Crystal record: Ag5CuGaSn (Pmm2)

The starting structure is that of Ag3Sn (Pmmn), with 1/6 of the Ag replaced by Cu and 1/2 of the Sn replaced by Ga in one ordered arrangement.

The geometry is from PBE (VASP, 500 eV cutoff) under symmetry constraints. Values from the machine-learned potential PET-OMat-S follow a separate relaxation.

Computing times, on virtual CPUs of a shared server
Method | k-points | One run
PBE (VASP) | 8×6×7 | 3.3 min on 2 CPUs
PET-OMat-S | n/a | under 1 s on 1 CPU
One run is the wall time to compute the 8-atom cell from scratch, at fixed geometry with those k-points, plus any analysis of its bands, orbitals and charges, which differs between methods.

The density of states is a broadened average over interpolated bands, and can be 20% or more from the value at the Fermi level itself. The k-mesh alone can make changes of about 3% in the density of states, so its trend here is hardly resolved.

Property | PBE | PET-OMat-S
Formation energy (eV/atom) | 0.008 | 0.011
Volume per atom (Å³) | 17.72 | 17.70
Bulk modulus (GPa) | n/a | 79
Density of states at E_F (states/eV per atom) | 0.27 | n/a

It has no band gap in PBE.

At 0 K, PET-OMat-S finds no imaginary vibration in a supercell of 64 atoms.

The crystal is orthorhombic (Pmm2). Its primitive cell in extended XYZ format, in Å:
8
Lattice="4.6783 0 0 0 5.9557 0 0 0 5.0873" pbc="T T T"
Cu 2.339 0 3.336
Ga 0 0 1.773
Ag 0 2.978 1.632
Ag 0 1.409 4.226
Ag 2.339 1.404 0.863
Ag 0 4.547 4.226
Ag 2.339 4.552 0.863
Sn 2.339 2.978 3.429